Relaxed structures: Mg3Cd3Zn2S8

In Mg3Cd3Zn2S8, one Mg atom in 6 (site 1 of 2) was replaced by Li, Be or Ag. All runs used one cell of 32 atoms, in which the atoms and the lattice relaxed.

Mg3Cd3Zn2S8 (P-4), relaxed in r2SCAN+D3(BJ) (our DFT code):
{"group": "P-4", "cell": {"a": 5.643, "c": 11.284}, "sites": [["Cd", "1c", 0.5, 0.5, 0], ["Cd", "2g", 0, 0.5, 0.2529], ["Mg", "1d", 0.5, 0.5, 0.5], ["Mg", "2g", 0, 0.5, 0.7477], ["S", "4h", 0.2288, 0.2435, 0.8771], ["S", "4h", 0.236, 0.7484, 0.6171], ["Zn", "1a", 0, 0, 0], ["Zn", "1b", 0, 0, 0.5]]}

Mg3Cd3Zn2S8 (P-4), relaxed in HSE06 (our DFT code):
{"group": "P-4", "cell": {"a": 5.683, "c": 11.373}, "sites": [["Cd", "1c", 0.5, 0.5, 0], ["Cd", "2g", 0, 0.5, 0.2529], ["Mg", "1d", 0.5, 0.5, 0.5], ["Mg", "2g", 0, 0.5, 0.7477], ["S", "4h", 0.2302, 0.2443, 0.8767], ["S", "4h", 0.237, 0.7479, 0.6176], ["Zn", "1a", 0, 0, 0], ["Zn", "1b", 0, 0, 0.5]]}

Mg3Cd3Zn2S8 (P-4), relaxed in r2SCANh (our DFT code):
{"group": "P-4", "cell": {"a": 5.666, "c": 11.336}, "sites": [["Cd", "1c", 0.5, 0.5, 0], ["Cd", "2g", 0, 0.5, 0.2528], ["Mg", "1d", 0.5, 0.5, 0.5], ["Mg", "2g", 0, 0.5, 0.7477], ["S", "4h", 0.2293, 0.2437, 0.8771], ["S", "4h", 0.2363, 0.7485, 0.6173], ["Zn", "1a", 0, 0, 0], ["Zn", "1b", 0, 0, 0.5]]}

Mg3Cd3Zn2S8 (P-4), relaxed in vdW-DF2 (SIESTA):
{"group": "P-4", "cell": {"a": 5.805, "c": 11.608}, "sites": [["Cd", "1c", 0.5, 0.5, 0], ["Cd", "2g", 0, 0.5, 0.2535], ["Mg", "1d", 0.5, 0.5, 0.5], ["Mg", "2g", 0, 0.5, 0.7481], ["S", "4h", 0.2276, 0.2454, 0.8761], ["S", "4h", 0.2361, 0.7439, 0.6174], ["Zn", "1a", 0, 0, 0], ["Zn", "1b", 0, 0, 0.5]]}

Li substituting for Mg (site 1 of 2) in Mg3Cd3Zn2S8 (P-4), 1 in 6, relaxed in r2SCAN (our DFT code):
32
Lattice="5.6405 -5.6038 0 -5.6483 -5.6116 0 -0.0039 -5.6077 -11.4486" pbc="T T T"
Cd -2.851 -13.987 -11.423
Zn -0.01 -11.195 -11.434
Cd -2.809 -8.448 -11.423
Zn -0.001 -5.628 -11.434
S 1.364 -12.512 -10.044
S -1.378 -9.959 -10.037
S 4.264 -9.915 -10.044
S 1.366 -6.864 -10.037
Li -2.83 -11.217 -8.555
Mg 2.814 -11.213 -8.563
Cd -0.006 -8.412 -8.579
Cd -0.01 -14.019 -8.517
S -1.426 -12.516 -7.069
S -4.234 -9.919 -7.069
S 1.411 -9.886 -7.068
S -1.423 -6.938 -7.068
Zn -0.014 -11.237 -5.745
Mg -2.837 -8.44 -5.748
Mg 2.825 -8.384 -5.748
Zn 0.002 -5.586 -5.745
S -1.33 -9.811 -4.384
S -4.305 -7.024 -4.379
S 1.319 -7.012 -4.384
S -1.347 -4.196 -4.379
Mg -0.006 -8.412 -2.892
Cd -2.826 -5.61 -2.894
Cd 2.818 -5.606 -2.909
Mg -0.002 -2.804 -2.892
S 1.28 -9.854 -1.398
S -1.292 -6.97 -1.398
S 4.334 -6.972 -1.405
S 1.303 -4.24 -1.405

Li substituting for Mg (site 1 of 2) in Mg3Cd3Zn2S8 (P-4), 1 in 6, relaxed in PBEsol (our DFT code):
32
Lattice="5.6013 -5.5658 0 -5.6107 -5.5752 0 -0.0047 -5.5705 -11.3887" pbc="T T T"
Zn -0.015 -11.12 -11.371
Cd -2.788 -8.394 -11.361
Cd 2.774 -8.318 -11.361
Zn 0.001 -5.592 -11.371
S 1.345 -12.441 -9.999
S -1.372 -9.889 -9.98
S 4.242 -9.836 -9.999
S 1.358 -6.822 -9.98
Cd -0.012 -13.926 -8.47
Li -2.812 -11.143 -8.518
Mg 2.794 -11.139 -8.526
Cd -0.007 -8.356 -8.54
S -1.413 -12.423 -7.049
S -4.212 -9.864 -7.049
S 1.386 -9.818 -7.034
S -1.4 -6.893 -7.034
Zn -0.016 -11.165 -5.716
Mg -2.821 -8.39 -5.723
Mg 2.807 -8.322 -5.723
Zn 0.002 -5.547 -5.716
S -1.323 -9.76 -4.358
S -4.276 -6.967 -4.356
S 1.309 -6.951 -4.358
S -1.339 -4.179 -4.356
Mg -0.007 -8.356 -2.869
Cd -2.808 -5.573 -2.88
Cd 2.798 -5.568 -2.889
Mg -0.002 -2.785 -2.869
S 1.283 -9.796 -1.382
S -1.297 -6.916 -1.382
S 4.293 -6.918 -1.386
S 1.303 -4.218 -1.386

Li substituting for Mg (site 1 of 2) in Mg3Cd3Zn2S8 (P-4), 1 in 6, relaxed in r2SCAN+D3(BJ) (our DFT code):
32
Lattice="5.6082 -5.5691 0 -5.6192 -5.58 0 -0.0055 -5.5745 -11.3917" pbc="T T T"
Cd -2.84 -13.901 -11.364
Zn -0.015 -11.128 -11.376
Cd -2.795 -8.403 -11.364
Zn -0.001 -5.595 -11.376
S 1.354 -12.438 -9.994
S -1.378 -9.907 -9.977
S 4.238 -9.855 -9.994
S 1.362 -6.816 -9.977
Cd -0.014 -13.936 -8.472
Li -2.818 -11.152 -8.514
Mg 2.796 -11.146 -8.521
Cd -0.008 -8.362 -8.537
S -1.429 -12.435 -7.042
S -4.207 -9.868 -7.042
S 1.402 -9.827 -7.032
S -1.418 -6.897 -7.032
Zn -0.019 -11.171 -5.719
Mg -2.823 -8.394 -5.723
Mg 2.807 -8.33 -5.723
Zn 0.002 -5.553 -5.719
S -1.326 -9.753 -4.362
S -4.285 -6.987 -4.361
S 1.309 -6.971 -4.362
S -1.34 -4.168 -4.361
Mg -0.008 -8.362 -2.878
Cd -2.812 -5.577 -2.886
Cd 2.801 -5.572 -2.892
Mg -0.003 -2.787 -2.878
S 1.27 -9.796 -1.392
S -1.286 -6.928 -1.392
S 4.31 -6.932 -1.395
S 1.293 -4.212 -1.395

Be substituting for Mg (site 1 of 2) in Mg3Cd3Zn2S8 (P-4), 1 in 6, relaxed in r2SCAN (our DFT code):
32
Lattice="5.6052 -5.6605 0 -5.606 -5.6612 0 -0.0004 -5.6609 -11.1731" pbc="T T T"
Cd -2.803 -14.088 -11.116
Zn -5.514 -11.316 -11.102
Zn -0.093 -11.328 -11.102
Cd -2.804 -8.556 -11.116
S 1.355 -12.62 -9.799
S 4.25 -10.023 -9.799
S -1.51 -10.143 -9.624
S 1.508 -6.839 -9.624
Be -2.804 -11.322 -8.352
Mg 2.802 -11.322 -8.351
Cd -0.001 -8.491 -8.377
Cd -0.001 -14.152 -8.323
S -1.55 -12.54 -7.071
S -4.057 -10.104 -7.071
S 1.397 -9.982 -6.894
S -1.398 -7.001 -6.894
Zn -0.09 -11.316 -5.656
Zn 0.089 -5.667 -5.656
Mg -2.798 -8.553 -5.645
Mg 2.797 -8.43 -5.645
S -4.331 -7.118 -4.379
S -1.275 -4.205 -4.379
S -1.356 -9.923 -4.244
S 1.355 -7.06 -4.244
Cd -2.803 -5.661 -2.964
Mg -0.001 -8.491 -2.818
Mg 0 -2.83 -2.818
Cd 2.802 -5.661 -2.689
S 1.314 -9.97 -1.407
S -1.315 -7.013 -1.407
S 4.37 -7.069 -1.274
S 1.234 -4.252 -1.274

Be substituting for Mg (site 1 of 2) in Mg3Cd3Zn2S8 (P-4), 1 in 6, relaxed in PBEsol (our DFT code):
32
Lattice="5.5632 -5.6252 0 -5.5632 -5.6252 0 0 -5.6252 -11.1236" pbc="T T T"
Cd -2.781 -13.998 -11.067
Cd -2.782 -8.503 -11.067
Zn -0.098 -11.255 -11.049
Zn -5.465 -11.246 -11.049
S 1.338 -12.551 -9.764
S 4.226 -9.95 -9.764
S -1.498 -10.072 -9.581
S 1.498 -6.804 -9.581
Cd 0 -14.063 -8.289
Be -2.782 -11.25 -8.324
Mg 2.782 -11.25 -8.321
Cd 0 -8.438 -8.339
S -1.532 -12.455 -7.054
S -4.031 -10.046 -7.054
S 1.375 -9.92 -6.864
S -1.375 -6.956 -6.864
Zn -0.096 -11.246 -5.633
Mg -2.779 -8.503 -5.623
Mg 2.779 -8.373 -5.623
Zn 0.096 -5.63 -5.633
S -4.301 -7.06 -4.361
S -1.262 -4.19 -4.361
S -1.349 -9.874 -4.218
S 1.349 -7.001 -4.218
Cd -2.782 -5.625 -2.955
Mg 0 -8.438 -2.798
Mg 0 -2.813 -2.798
Cd 2.782 -5.625 -2.667
S 1.318 -9.916 -1.396
S -1.318 -6.959 -1.396
S 4.33 -7.019 -1.256
S 1.233 -4.232 -1.256

Be substituting for Mg (site 1 of 2) in Mg3Cd3Zn2S8 (P-4), 1 in 6, relaxed in r2SCAN+D3(BJ) (our DFT code):
32
Lattice="5.5754 -5.6344 0 -5.5761 -5.6351 0 -0.0003 -5.6348 -11.1109" pbc="T T T"
Cd -2.788 -14.022 -11.054
Cd -2.789 -8.517 -11.054
Zn -5.481 -11.263 -11.039
Zn -0.096 -11.276 -11.039
S 1.347 -12.562 -9.744
S 4.228 -9.977 -9.744
S -1.503 -10.098 -9.569
S 1.502 -6.806 -9.569
Cd -0.001 -14.087 -8.27
Be -2.789 -11.27 -8.305
Mg 2.787 -11.269 -8.304
Cd -0.001 -8.452 -8.335
S -1.545 -12.482 -7.032
S -4.032 -10.058 -7.032
S 1.389 -9.936 -6.855
S -1.39 -6.969 -6.855
Zn -0.093 -11.264 -5.625
Mg -2.783 -8.514 -5.614
Mg 2.782 -8.39 -5.614
Zn 0.092 -5.641 -5.625
S -4.311 -7.087 -4.359
S -1.265 -4.183 -4.359
S -1.351 -9.877 -4.218
S 1.35 -7.027 -4.218
Cd -2.788 -5.635 -2.956
Mg -0.001 -8.452 -2.803
Mg 0 -2.817 -2.803
Cd 2.788 -5.635 -2.667
S 1.308 -9.925 -1.403
S -1.309 -6.979 -1.403
S 4.35 -7.038 -1.264
S 1.225 -4.232 -1.264

Be substituting for Mg (site 1 of 2) in Mg3Cd3Zn2S8 (P-4), 1 in 6, relaxed in HSE06 (our DFT code):
32
Lattice="5.6165 -5.6644 0 -5.6171 -5.6651 0 -0.0003 -5.6648 -11.2108" pbc="T T T"
Cd -2.809 -14.097 -11.153
Cd -2.809 -8.563 -11.153
Zn -5.528 -11.325 -11.14
Zn -0.09 -11.335 -11.14
S 1.364 -12.635 -9.827
S 4.252 -10.024 -9.827
S -1.517 -10.145 -9.65
S 1.516 -6.849 -9.65
Cd -0.001 -14.162 -8.356
Be -2.809 -11.33 -8.381
Mg 2.808 -11.329 -8.379
Cd 0 -8.497 -8.395
S -1.557 -12.551 -7.103
S -4.061 -10.109 -7.103
S 1.407 -9.984 -6.921
S -1.408 -7.01 -6.921
Zn -0.088 -11.325 -5.675
Mg -2.805 -8.562 -5.666
Mg 2.804 -8.433 -5.666
Zn 0.087 -5.67 -5.675
S -4.332 -7.127 -4.386
S -1.286 -4.203 -4.386
S -1.363 -9.924 -4.256
S 1.362 -7.07 -4.256
Cd -2.809 -5.665 -2.969
Mg 0 -8.497 -2.828
Mg 0 -2.832 -2.828
Cd 2.808 -5.665 -2.706
S 1.322 -9.971 -1.414
S -1.323 -7.023 -1.414
S 4.369 -7.078 -1.286
S 1.247 -4.251 -1.286

Be substituting for Mg (site 1 of 2) in Mg3Cd3Zn2S8 (P-4), 1 in 6, relaxed in r2SCANh (our DFT code):
32
Lattice="5.5995 -5.653 0 -5.6001 -5.6536 0 -0.0003 -5.6533 -11.1687" pbc="T T T"
Cd -2.8 -14.069 -11.111
Zn -5.51 -11.301 -11.098
Zn -0.091 -11.313 -11.098
Cd -2.801 -8.545 -11.111
S 1.355 -12.605 -9.794
S 4.244 -10.008 -9.794
S -1.508 -10.128 -9.62
S 1.507 -6.832 -9.62
Cd 0 -8.48 -8.373
Cd -0.001 -14.133 -8.32
Be -2.801 -11.307 -8.349
Mg 2.799 -11.306 -8.348
S -1.549 -12.525 -7.069
S -4.052 -10.089 -7.069
S 1.397 -9.967 -6.893
S -1.398 -6.993 -6.893
Zn -0.089 -11.301 -5.654
Zn 0.088 -5.659 -5.654
Mg -2.795 -8.542 -5.643
Mg 2.794 -8.418 -5.643
S -4.325 -7.109 -4.375
S -1.276 -4.198 -4.375
S -1.356 -9.908 -4.241
S 1.355 -7.051 -4.241
Cd -2.8 -5.653 -2.962
Mg 0 -8.48 -2.817
Mg 0 -2.827 -2.817
Cd 2.8 -5.653 -2.689
S 1.314 -9.955 -1.407
S -1.315 -7.005 -1.407
S 4.363 -7.061 -1.275
S 1.236 -4.245 -1.275

Ag substituting for Mg (site 1 of 2) in Mg3Cd3Zn2S8 (P-4), 1 in 6, relaxed in r2SCAN (our DFT code):
32
Lattice="5.7016 -5.5754 0 -5.7044 -5.5782 0 -0.0014 -5.5768 -11.4788" pbc="T T T"
Cd -2.874 -13.895 -11.471
Cd -2.835 -8.414 -11.471
S 1.411 -12.455 -10.074
S -1.321 -9.907 -10.107
S 4.286 -9.851 -10.074
S 1.317 -6.824 -10.107
Cd -0.004 -13.942 -8.584
Ag -2.854 -11.154 -8.569
Mg 2.849 -11.153 -8.587
Cd -0.002 -8.365 -8.574
S 1.456 -9.814 -7.088
S -1.46 -6.917 -7.088
S -1.355 -12.443 -7.041
S -4.354 -9.866 -7.041
Zn 0.059 -11.14 -5.714
Mg -2.861 -8.41 -5.749
Mg 2.857 -8.321 -5.749
Zn -0.063 -5.59 -5.714
S -1.331 -9.757 -4.397
S -4.326 -6.994 -4.378
S 1.327 -6.974 -4.397
S -1.38 -4.161 -4.378
Mg -0.002 -8.365 -2.897
Cd -2.853 -5.578 -2.878
Cd 2.85 -5.576 -2.926
Mg -0.001 -2.788 -2.9
S 1.29 -9.798 -1.405
S -1.294 -6.932 -1.405
S 4.368 -6.943 -1.426
S 1.332 -4.209 -1.426
Zn 0.053 -5.59 -0.025
Zn 5.647 -5.562 -0.025

Ag substituting for Mg (site 1 of 2) in Mg3Cd3Zn2S8 (P-4), 1 in 6, relaxed in PBEsol (our DFT code):
32
Lattice="5.6566 -5.5418 0 -5.6624 -5.5476 0 -0.0029 -5.5447 -11.4088" pbc="T T T"
Cd -2.856 -13.817 -11.399
Cd -2.815 -8.365 -11.399
S 1.386 -12.392 -10.02
S -1.329 -9.848 -10.031
S 4.262 -9.784 -10.02
S 1.32 -6.787 -10.031
Cd -0.007 -13.862 -8.531
Ag -2.836 -11.091 -8.52
Mg 2.824 -11.088 -8.542
Cd -0.004 -8.317 -8.53
S -1.349 -12.361 -7.022
S -4.322 -9.821 -7.022
S 1.427 -9.757 -7.048
S -1.435 -6.877 -7.048
Zn 0.051 -11.08 -5.684
Mg -2.84 -8.37 -5.723
Mg 2.832 -8.264 -5.723
Zn -0.06 -5.554 -5.684
S -1.325 -9.717 -4.365
S -4.294 -6.947 -4.356
S 1.316 -6.917 -4.365
S -1.372 -4.145 -4.356
Mg -0.004 -8.317 -2.871
Cd -2.833 -5.546 -2.869
Cd 2.827 -5.543 -2.897
Mg -0.001 -2.772 -2.876
S 1.292 -9.75 -1.388
S -1.3 -6.884 -1.388
S 4.328 -6.896 -1.401
S 1.326 -4.19 -1.401
Zn 0.039 -5.554 -0.016
Zn 5.615 -5.533 -0.016

Ag substituting for Mg (site 1 of 2) in Mg3Cd3Zn2S8 (P-4), 1 in 6, relaxed in r2SCAN+D3(BJ) (our DFT code):
32
Lattice="5.6748 -5.5402 0 -5.6776 -5.5429 0 -0.0014 -5.5416 -11.4275" pbc="T T T"
Cd -2.863 -13.803 -11.418
Cd -2.818 -8.365 -11.418
S -1.312 -9.849 -10.059
S 1.308 -6.776 -10.059
S 1.408 -12.378 -10.028
S 4.263 -9.787 -10.028
Cd -0.003 -13.854 -8.545
Ag -2.841 -11.084 -8.53
Mg 2.835 -11.082 -8.549
Cd -0.002 -8.312 -8.535
S 1.453 -9.75 -7.056
S -1.457 -6.875 -7.056
S -1.347 -12.361 -7.009
S -4.335 -9.807 -7.009
Zn 0.064 -11.068 -5.687
Mg -2.849 -8.361 -5.725
Mg 2.845 -8.264 -5.725
Zn -0.068 -5.556 -5.687
S -1.323 -9.694 -4.379
S -4.303 -6.953 -4.359
S 1.319 -6.931 -4.379
S -1.376 -4.132 -4.359
Mg -0.002 -8.312 -2.885
Cd -2.839 -5.542 -2.865
Cd 2.837 -5.541 -2.915
Mg -0.001 -2.771 -2.888
S 1.282 -9.736 -1.398
S -1.286 -6.889 -1.398
S 4.347 -6.901 -1.42
S 1.326 -4.18 -1.42
Zn 0.058 -5.557 -0.025
Zn 5.616 -5.525 -0.025

Ag substituting for Mg (site 1 of 2) in Mg3Cd3Zn2S8 (P-4), 1 in 6, relaxed in vdW-DF2 (SIESTA):
32
Lattice="5.8383 -5.7196 0 -5.839 -5.7203 0 -0.0004 -5.72 -11.7587" pbc="T T T"
Cd -2.933 -14.265 -11.757
Cd -2.908 -8.616 -11.757
S -1.347 -10.146 -10.367
S 1.346 -7.014 -10.367
S 1.456 -12.761 -10.307
S 4.382 -10.119 -10.307
Cd -0.001 -14.3 -8.797
Ag -2.92 -11.44 -8.773
Mg 2.919 -11.44 -8.799
Cd -0.001 -8.58 -8.77
S 1.515 -10.071 -7.264
S -1.516 -7.089 -7.264
S -1.396 -12.793 -7.185
S -4.444 -10.088 -7.185
Mg -2.925 -8.602 -5.88
Mg 2.924 -8.557 -5.88
Zn 0.062 -11.429 -5.845
Zn -0.063 -5.73 -5.845
S -1.363 -9.974 -4.508
S -4.424 -7.189 -4.468
S 1.362 -7.186 -4.508
S -1.416 -4.251 -4.468
Mg -0.001 -8.58 -2.969
Cd 2.919 -5.72 -3.018
Mg 0 -2.86 -2.97
Cd -2.92 -5.72 -2.938
S 4.476 -7.131 -1.487
S 1.362 -4.309 -1.487
S 1.309 -10.034 -1.45
S -1.31 -7.126 -1.45
Zn 0.061 -5.727 -0.036
Zn 5.777 -5.713 -0.036
